Relaxed structures: SnGe2SiSe8

In SnGe2SiSe8, a fraction x of the Se atoms was replaced by S. Every composition used one cell of 12 atoms with 8 of these sites, and the atoms and the lattice relaxed.

SnGe2SiSe8 (P2), relaxed in PBEsol (our DFT code):
{"group": "P2", "cell": {"a": 5.83, "b": 9.695, "c": 5.84, "beta": 90.02}, "sites": [["Ge", "1a", 0, 0.9959, 0], ["Ge", "1b", 0, 0.2412, 0.5], ["Se", "2e", 0.2313, 0.3672, 0.2411], ["Se", "2e", 0.2466, 0.6407, 0.7768], ["Se", "2e", 0.249, 0.1166, 0.7471], ["Se", "2e", 0.262, 0.8756, 0.2435], ["Si", "1c", 0.5, 0.7583, 0], ["Sn", "1d", 0.5, 0.5042, 0.5]]}

SnGe2SiSe8 (P2), relaxed in MS1 (VASP):
{"group": "P2", "cell": {"a": 6.173, "b": 9.538, "c": 6.202, "beta": 90.32}, "sites": [["Ge", "1a", 0, 0.9987, 0], ["Ge", "1b", 0, 0.2405, 0.5], ["Se", "2e", 0.2244, 0.1163, 0.7474], ["Se", "2e", 0.232, 0.3656, 0.2671], ["Se", "2e", 0.261, 0.8761, 0.2177], ["Se", "2e", 0.272, 0.6406, 0.7744], ["Si", "1c", 0.5, 0.7593, 0], ["Sn", "1d", 0.5, 0.5043, 0.5]]}

SnGe2SiSe8 (P2), relaxed in revPBE0 (our DFT code):
{"group": "P2", "cell": {"a": 6.154, "b": 9.669, "c": 6.171, "beta": 90.04}, "sites": [["Ge", "1a", 0, 0.9959, 0], ["Ge", "1b", 0, 0.2406, 0.5], ["Se", "2e", 0.223, 0.1164, 0.7476], ["Se", "2e", 0.2335, 0.3667, 0.2684], ["Se", "2e", 0.2604, 0.8758, 0.2178], ["Se", "2e", 0.2734, 0.6412, 0.7733], ["Si", "1c", 0.5, 0.7588, 0], ["Sn", "1d", 0.5, 0.5044, 0.5]]}

SnGe2SiSe7S (P1), relaxed in PBEsol (our DFT code):
12
Lattice="5.8236 0.0033 0.0092 0.0051 9.6298 -0.0514 0.0092 -0.0327 5.7964" pbc="T T T"
Se 4.378 6.157 1.246
Se 1.528 8.406 1.349
Se 1.335 3.56 1.411
Se 4.356 1.122 1.471
Ge 5.81 2.321 2.917
Sn 2.927 4.868 2.909
Se 1.446 1.099 4.33
Se 4.318 8.372 4.309
Se 4.473 3.542 4.439
S 1.56 6.164 4.465
Si 2.909 7.238 5.714
Ge 5.822 9.54 5.746

SnGe2SiSe7S (P1), relaxed in r2SCAN (our DFT code):
12
Lattice="5.9651 0.002 0.0095 0.003 9.6176 -0.0515 0.0094 -0.0319 5.9395" pbc="T T T"
Se 4.407 6.153 1.293
Se 1.555 8.395 1.311
Se 4.539 1.117 1.507
Se 1.367 3.56 1.519
Ge 5.955 2.314 2.986
Sn 2.995 4.86 2.98
Se 1.41 1.098 4.435
Se 4.576 3.532 4.466
Se 4.423 8.365 4.492
S 1.67 6.152 4.573
Si 2.978 7.229 5.858
Ge 5.965 9.529 5.888

SnGe2SiSe7S (P1), relaxed in revPBE0 (our DFT code):
12
Lattice="6.1485 0.0014 0.0026 0.0023 9.6051 -0.0615 0.0026 -0.0371 6.1135" pbc="T T T"
Se 4.458 6.147 1.335
Se 1.599 8.383 1.261
Se 4.76 1.112 1.539
Se 1.41 3.556 1.645
Ge 6.135 2.307 3.066
Sn 3.084 4.854 3.057
Se 4.697 3.518 4.503
Se 1.367 1.091 4.567
S 1.801 6.142 4.685
Se 4.554 8.348 4.69
Si 3.065 7.217 6.021
Ge 6.143 9.508 6.044

SnGe2SiSe4S4 (P2), relaxed in PBEsol (our DFT code):
{"group": "P2", "cell": {"a": 5.627, "b": 9.435, "c": 5.843, "beta": 90.35}, "sites": [["Ge", "1a", 0, 0.9945, 0], ["Ge", "1b", 0, 0.2438, 0.5], ["S", "2e", 0.2303, 0.366, 0.2621], ["S", "2e", 0.2631, 0.8752, 0.2219], ["Se", "2e", 0.2391, 0.6409, 0.7755], ["Se", "2e", 0.2569, 0.1157, 0.747], ["Si", "1c", 0.5, 0.7628, 0], ["Sn", "1d", 0.5, 0.5032, 0.5]]}

SnGe2SiSe4S4 (P2), relaxed in r2SCAN (our DFT code):
{"group": "P2", "cell": {"a": 5.737, "b": 9.453, "c": 5.957, "beta": 90.32}, "sites": [["Ge", "1a", 0, 0.9946, 0], ["Ge", "1b", 0, 0.2438, 0.5], ["S", "2e", 0.231, 0.3657, 0.2724], ["S", "2e", 0.2624, 0.8756, 0.212], ["Se", "2e", 0.2454, 0.1158, 0.7469], ["Se", "2e", 0.2509, 0.6407, 0.7745], ["Si", "1c", 0.5, 0.7632, 0], ["Sn", "1d", 0.5, 0.5028, 0.5]]}

SnGe2SiSe4S4 (P2), relaxed in MS1 (VASP):
{"group": "P2", "cell": {"a": 5.821, "b": 9.434, "c": 6.101, "beta": 90.04}, "sites": [["Ge", "1a", 0, 0.9916, 0], ["Ge", "1b", 0, 0.2421, 0.5], ["S", "2e", 0.2317, 0.3657, 0.2824], ["S", "2e", 0.2625, 0.8756, 0.2045], ["Se", "2e", 0.2371, 0.1155, 0.7481], ["Se", "2e", 0.2578, 0.6422, 0.7753], ["Si", "1c", 0.5, 0.7637, 0], ["Sn", "1d", 0.5, 0.5045, 0.5]]}

SnGe2SiSe4S4 (P2), relaxed in revPBE0 (our DFT code):
{"group": "P2", "cell": {"a": 5.886, "b": 9.443, "c": 6.153, "beta": 90.19}, "sites": [["Ge", "1a", 0, 0.9944, 0], ["Ge", "1b", 0, 0.2432, 0.5], ["S", "2e", 0.2332, 0.3657, 0.2866], ["S", "2e", 0.2612, 0.8755, 0.1993], ["Se", "2e", 0.2324, 0.1156, 0.7471], ["Se", "2e", 0.2643, 0.6411, 0.7734], ["Si", "1c", 0.5, 0.7631, 0], ["Sn", "1d", 0.5, 0.5035, 0.5]]}

SnGe2SiSeS7 (P1), relaxed in PBEsol (our DFT code):
12
Lattice="5.6966 0.0273 0.001 0.044 9.1769 -0.0055 0.001 -0.0034 5.6437" pbc="T T T"
Si 2.834 6.951 0.006
S 4.193 5.89 1.255
S 1.531 8.049 1.302
S 4.408 1.109 1.431
S 1.332 3.371 1.453
Ge 0.029 2.216 2.835
Sn 2.862 4.624 2.837
S 1.37 1.102 4.23
S 4.403 3.38 4.216
Se 4.242 8.051 4.229
S 1.491 5.865 4.402
Ge 0.081 9.157 5.635

SnGe2SiSeS7 (P1), relaxed in r2SCAN (our DFT code):
12
Lattice="5.7811 0.0295 0.0034 0.048 9.2158 -0.0058 0.0034 -0.0036 5.7306" pbc="T T T"
Si 2.88 6.981 0.009
S 4.207 5.913 1.281
S 1.554 8.087 1.272
S 4.523 1.118 1.454
S 1.356 3.383 1.527
Ge 0.03 2.223 2.876
Sn 2.906 4.64 2.879
S 4.468 3.395 4.228
S 1.34 1.108 4.295
Se 4.314 8.092 4.352
S 1.572 5.889 4.466
Ge 0.088 9.2 5.723

SnGe2SiSeS7 (P1), relaxed in revPBE0 (our DFT code):
12
Lattice="5.9486 0.0362 0.0002 0.0601 9.2219 -0.0043 0.0002 -0.0026 5.8883" pbc="T T T"
Si 2.973 6.991 0.006
S 1.604 8.091 1.234
S 4.255 5.923 1.33
S 4.732 1.122 1.494
S 1.408 3.386 1.649
Ge 0.033 2.225 2.955
Sn 2.992 4.649 2.955
S 4.59 3.404 4.261
S 1.301 1.108 4.418
Se 4.449 8.102 4.546
S 1.702 5.902 4.573
Ge 0.096 9.204 5.882

SnGe2SiS8 (P2), relaxed in PBEsol (our DFT code):
{"group": "P2", "cell": {"a": 5.611, "b": 9.144, "c": 5.628, "beta": 90.03}, "sites": [["Ge", "1a", 0, 0.9954, 0], ["Ge", "1b", 0, 0.2395, 0.5], ["S", "2e", 0.2305, 0.3661, 0.2535], ["S", "2e", 0.2368, 0.1154, 0.7471], ["S", "2e", 0.2595, 0.6426, 0.7779], ["S", "2e", 0.2626, 0.876, 0.2305], ["Si", "1c", 0.5, 0.7598, 0], ["Sn", "1d", 0.5, 0.5051, 0.5]]}

SnGe2SiS8 (P2), relaxed in r2SCAN (our DFT code):
{"group": "P2", "cell": {"a": 5.688, "b": 9.191, "c": 5.708, "beta": 90.01}, "sites": [["Ge", "1a", 0, 0.0043, 0], ["Ge", "1b", 0, 0.7607, 0.5], ["S", "2e", 0.2283, 0.8846, 0.2532], ["S", "2e", 0.2311, 0.6342, 0.7377], ["S", "2e", 0.262, 0.1236, 0.778], ["S", "2e", 0.2685, 0.3574, 0.2231], ["Si", "1c", 0.5, 0.24, 0], ["Sn", "1d", 0.5, 0.4953, 0.5]]}

SnGe2SiS8 (P2), relaxed in MS1 (VASP):
{"group": "P2", "cell": {"a": 5.711, "b": 9.288, "c": 5.726, "beta": 90.12}, "sites": [["Ge", "1a", 0, 0.996, 0], ["Ge", "1b", 0, 0.2403, 0.5], ["S", "2e", 0.2238, 0.1153, 0.7466], ["S", "2e", 0.231, 0.3652, 0.2657], ["S", "2e", 0.2619, 0.8759, 0.218], ["S", "2e", 0.2718, 0.6428, 0.7768], ["Si", "1c", 0.5, 0.7601, 0], ["Sn", "1d", 0.5, 0.5049, 0.5]]}

SnGe2SiS8 (P2), relaxed in revPBE0 (our DFT code):
{"group": "P2", "cell": {"a": 5.852, "b": 9.186, "c": 5.875, "beta": 90.02}, "sites": [["Ge", "1a", 0, 0.9954, 0], ["Ge", "1b", 0, 0.2392, 0.5], ["S", "2e", 0.2152, 0.1153, 0.7474], ["S", "2e", 0.2328, 0.3658, 0.2764], ["S", "2e", 0.2612, 0.8762, 0.2091], ["S", "2e", 0.2821, 0.6428, 0.7748], ["Si", "1c", 0.5, 0.7601, 0], ["Sn", "1d", 0.5, 0.505, 0.5]]}
